Relaxed structures: Sc2Zn3O6

In Sc2Zn3O6, one Zn atom in 9 (site 1 of 3) was replaced by Ga, Cd or In. All runs used one cell of 33 atoms, in which the atoms and the lattice relaxed.

Sc2Zn3O6 (R3m), relaxed in PBEsol:
{"group": "R3m", "cell": {"a": 3.32, "c": 41.655}, "sites": [["O", "3a", 0, 0, 0.0857], ["O", "3a", 0, 0, 0.1877], ["O", "3a", 0, 0, 0.3102], ["O", "3a", 0, 0, 0.6906], ["O", "3a", 0, 0, 0.8035], ["O", "3a", 0, 0, 0.9161], ["Sc", "3a", 0, 0, 0.0002], ["Sc", "3a", 0, 0, 0.1364], ["Zn", "3a", 0, 0, 0.2633], ["Zn", "3a", 0, 0, 0.7372], ["Zn", "3a", 0, 0, 0.8689]]}

Ga substituting for Zn (site 1 of 3) in Sc2Zn3O6 (R3m), 1 in 9, relaxed in r2SCAN:
33
Lattice="-4.9892 -2.8805 0.0001 -0.0001 -5.7609 0 1.6629 0.9601 13.9783" pbc="T T T"
O -1.662 -4.813 0.926
O -3.316 -1.915 0.926
O -0.01 -1.913 0.926
Zn -1.661 -4.805 2.917
Zn -3.325 -1.92 2.917
Zn -0.003 -1.916 2.917
O -3.328 -5.76 3.473
O -1.663 -2.883 3.473
O 0.002 0.001 3.485
Zn -3.327 -5.761 5.433
Zn -1.664 -2.881 5.433
Zn 0 0 5.45
O -1.673 -4.796 6.13
O -3.317 -1.915 6.13
O -0.001 -1.931 6.13
Sc -1.666 -4.799 8.19
Sc -3.324 -1.919 8.191
Sc 0 -1.923 8.19
O 0 0 8.35
O -3.326 -5.761 8.475
O -1.663 -2.881 8.475
O -1.565 -4.858 10.482
O -3.425 -1.977 10.482
O 0 -1.807 10.481
Zn -3.326 -5.761 10.989
Zn -1.663 -2.881 10.989
Ga 0 0 11.02
O -3.326 -5.76 12.944
O -1.663 -2.881 12.944
O 0 0 12.88
Sc -1.688 -4.787 13.957
Sc -3.301 -1.906 13.955
Sc 0 -1.949 13.957

Ga substituting for Zn (site 1 of 3) in Sc2Zn3O6 (R3m), 1 in 9, relaxed in PBEsol:
33
Lattice="-4.9723 -2.8708 0.0001 -0.0001 -5.7413 0 1.6572 0.9568 13.9635" pbc="T T T"
O -1.657 -4.797 0.921
O -3.304 -1.908 0.921
O -0.011 -1.907 0.921
Zn -1.656 -4.788 2.907
Zn -3.313 -1.913 2.907
Zn -0.002 -1.91 2.907
O -3.316 -5.74 3.471
O -1.657 -2.873 3.471
O 0.002 0.001 3.478
Zn -3.316 -5.741 5.43
Zn -1.658 -2.871 5.43
Zn 0 0 5.441
O -1.664 -4.781 6.125
O -3.309 -1.91 6.125
O -0.001 -1.921 6.125
Sc -1.66 -4.783 8.179
Sc -3.313 -1.913 8.179
Sc 0 -1.917 8.179
O 0 0 8.361
O -3.315 -5.741 8.46
O -1.658 -2.871 8.46
O -1.57 -4.835 10.465
O -3.403 -1.965 10.465
O 0 -1.812 10.465
Zn -3.315 -5.741 10.986
Zn -1.658 -2.871 10.986
Ga 0 0 11.005
O -3.315 -5.741 12.94
O -1.657 -2.871 12.94
O 0 0 12.873
Sc -1.683 -4.77 13.942
Sc -3.29 -1.899 13.94
Sc 0 -1.943 13.942

Cd substituting for Zn (site 1 of 3) in Sc2Zn3O6 (R3m), 1 in 9, relaxed in r2SCAN:
33
Lattice="-5.0178 -2.897 0.0001 0.0001 -5.7942 0 1.6724 0.9656 14.0107" pbc="T T T"
Sc -3.348 -5.792 0.055
Sc -1.673 -2.901 0.055
Sc 0.003 0.002 0.062
O -1.676 -4.814 1.02
O -3.354 -1.936 1.02
O 0.012 -1.941 1.02
Zn -1.678 -4.824 2.987
Zn -3.342 -1.929 2.987
Zn 0.001 -1.938 2.987
O -3.344 -5.795 3.544
O -1.673 -2.895 3.544
O -0.002 -0.001 3.511
Zn -3.345 -5.794 5.522
Zn -1.673 -2.897 5.522
Zn -0.001 0 5.479
O -1.653 -4.84 6.085
O -3.366 -1.943 6.085
O 0 -1.908 6.085
O -3.345 -5.794 8.114
O -1.673 -2.897 8.114
Sc -1.684 -4.822 8.232
Sc -3.334 -1.925 8.231
Sc 0 -1.945 8.232
O 0 0 8.352
O -1.842 -4.73 10.33
O 0 -2.127 10.33
O -3.175 -1.833 10.328
Cd 0.001 0 10.984
Zn -3.345 -5.795 11.081
Zn -1.673 -2.897 11.081
O -3.345 -5.796 13.033
O -1.674 -2.896 13.033
O 0.002 0.001 13.122

Cd substituting for Zn (site 1 of 3) in Sc2Zn3O6 (R3m), 1 in 9, relaxed in PBEsol:
33
Lattice="-5.0011 -2.8874 0.0001 0.0001 -5.7748 0 1.6669 0.9624 13.989" pbc="T T T"
Sc -3.337 -5.773 0.052
Sc -1.667 -2.891 0.051
Sc 0.003 0.002 0.057
O -1.669 -4.798 1.009
O -3.343 -1.93 1.009
O 0.011 -1.934 1.009
Zn -1.671 -4.808 2.972
Zn -3.332 -1.923 2.973
Zn 0.001 -1.931 2.972
O -3.333 -5.776 3.533
O -1.667 -2.886 3.533
O -0.002 -0.001 3.507
Zn -3.334 -5.775 5.51
Zn -1.667 -2.887 5.51
Zn -0.001 0 5.475
O -1.65 -4.822 6.083
O -3.351 -1.935 6.082
O 0 -1.906 6.083
O -3.334 -5.775 8.114
O -1.667 -2.887 8.114
Sc -1.678 -4.806 8.223
Sc -3.323 -1.919 8.221
Sc 0 -1.938 8.223
O 0 0 8.328
O -1.831 -4.717 10.316
O 0 -2.115 10.316
O -3.17 -1.83 10.315
Cd 0.001 0 10.976
Zn -3.334 -5.775 11.07
Zn -1.668 -2.887 11.07
O -3.334 -5.776 13.017
O -1.668 -2.887 13.017
O 0.001 0.001 13.106

In substituting for Zn (site 1 of 3) in Sc2Zn3O6 (R3m), 1 in 9, relaxed in r2SCAN:
33
Lattice="-5.021 -2.8989 0.0001 -0.0001 -5.7975 0.0001 1.6735 0.9662 14.059" pbc="T T T"
Sc -3.368 -5.786 0.053
Sc -5.001 -2.887 0.058
Sc -1.674 -2.922 0.053
O -1.676 -4.83 1.001
O -3.345 -1.931 1.001
O 0 -1.935 1.001
Zn -1.678 -4.83 2.982
Zn -3.342 -1.93 2.982
Zn -0.001 -1.936 2.982
O -3.348 -5.797 3.531
O -1.673 -2.899 3.531
O 0.001 0 3.507
Zn -3.348 -5.798 5.505
Zn -1.674 -2.899 5.505
Zn 0 0 5.472
O -1.658 -4.841 6.109
O -3.364 -1.942 6.108
O 0 -1.914 6.109
O -3.348 -5.798 8.248
Sc -1.681 -4.827 8.211
O -1.674 -2.899 8.248
Sc -3.34 -1.929 8.211
Sc 0 -1.941 8.211
O 0 0 8.452
O -1.766 -4.779 10.435
O 0 -2.038 10.435
O -3.256 -1.88 10.433
In 0 0 11.008
Zn -3.348 -5.798 11.119
Zn -1.674 -2.899 11.119
O -3.348 -5.799 13.086
O -1.675 -2.898 13.086
O 0.001 0.001 13.1

In substituting for Zn (site 1 of 3) in Sc2Zn3O6 (R3m), 1 in 9, relaxed in PBEsol:
33
Lattice="-5.0036 -2.8888 0.0001 -0.0002 -5.7773 0 1.6677 0.9628 14.0434" pbc="T T T"
Sc -3.357 -5.765 0.05
Sc -4.982 -2.877 0.054
Sc -1.668 -2.913 0.05
O -1.67 -4.814 0.991
O -3.334 -1.925 0.991
O 0 -1.927 0.991
Zn -1.671 -4.813 2.969
Zn -3.331 -1.923 2.969
Zn -0.001 -1.929 2.969
O -3.336 -5.777 3.522
O -1.667 -2.889 3.522
O 0.001 0 3.503
Zn -3.336 -5.777 5.494
Zn -1.668 -2.889 5.494
Zn 0 0 5.467
O -1.654 -4.823 6.109
O -3.35 -1.934 6.108
O 0 -1.91 6.109
Sc -1.675 -4.811 8.2
Sc -3.33 -1.922 8.199
Sc 0 -1.934 8.2
O -3.336 -5.778 8.258
O -1.668 -2.889 8.258
O 0 0 8.45
O -1.762 -4.761 10.423
O -0.001 -2.034 10.423
O -3.242 -1.872 10.421
In 0 0 11
Zn -3.336 -5.778 11.113
Zn -1.669 -2.889 11.112
O -3.336 -5.779 13.077
O -1.669 -2.888 13.076
O 0.001 0.001 13.091
